Orthorhombic NbWO5 from first principles

NbWO5 was built from HfWO5 (Pmm2; itself made from Ta2O5 by substitution) by replacing Hf by Nb.

How was it computed?
The geometry is from PBEsol (VASP, 520 eV cutoff) under symmetry constraints. Values from the machine-learned potential SevenNet-0 follow a separate relaxation.

Computing times, on virtual CPUs of a shared server
Method | k-points | One run
PBEsol (VASP) | 8×3×8 | 2.6 min on 8 CPUs
r2SCAN (VASP) | 8×3×8 | 5.5 min on 8 CPUs
HSE06 (VASP) | 5×2×5 | 37 min on 16 CPUs
SevenNet-0 | n/a | under 1 s on 1 CPU
One run is the wall time to compute the 14-atom cell from scratch, at fixed geometry with those k-points, plus any analysis of its bands, orbitals and charges, which differs between methods.

The density of states is a broadened average over interpolated bands, and can be 20% or more from the value at the Fermi level itself.

Where are the atoms?
The crystal is orthorhombic (Pmmm). Its primitive cell in extended XYZ format, in Å:
14
Lattice="0 0 3.8644 12.7216 0 0 0 3.8224 0" pbc="T T T"
O 2.396 0 1.932
O 4.276 0 0
O 8.446 0 0
O 10.325 0 1.932
O 10.756 1.911 0
O 8.269 1.911 1.932
O 4.452 1.911 1.932
O 6.361 0 1.932
O 0 0 0
O 1.966 1.911 0
Nb 1.888 0 0
Nb 10.834 0 0
W 4.495 0 1.932
W 8.227 0 1.932

What is known of its stability?
At 0 K, SevenNet-0 finds it unstable, with imaginary vibration at the zone centre (down to 168i cm⁻¹).

What does the calculation predict?
Formation energy (eV/atom): PBEsol gives −2.431
Volume per atom (Å³): PBEsol gives 13.42, SevenNet-0 gives 14.25
Density of states within 0.4 eV of E_F (states/eV per atom): PBEsol gives 0.30

It has no band gap in PBEsol, and the states at the Fermi level are mainly W d and Nb d.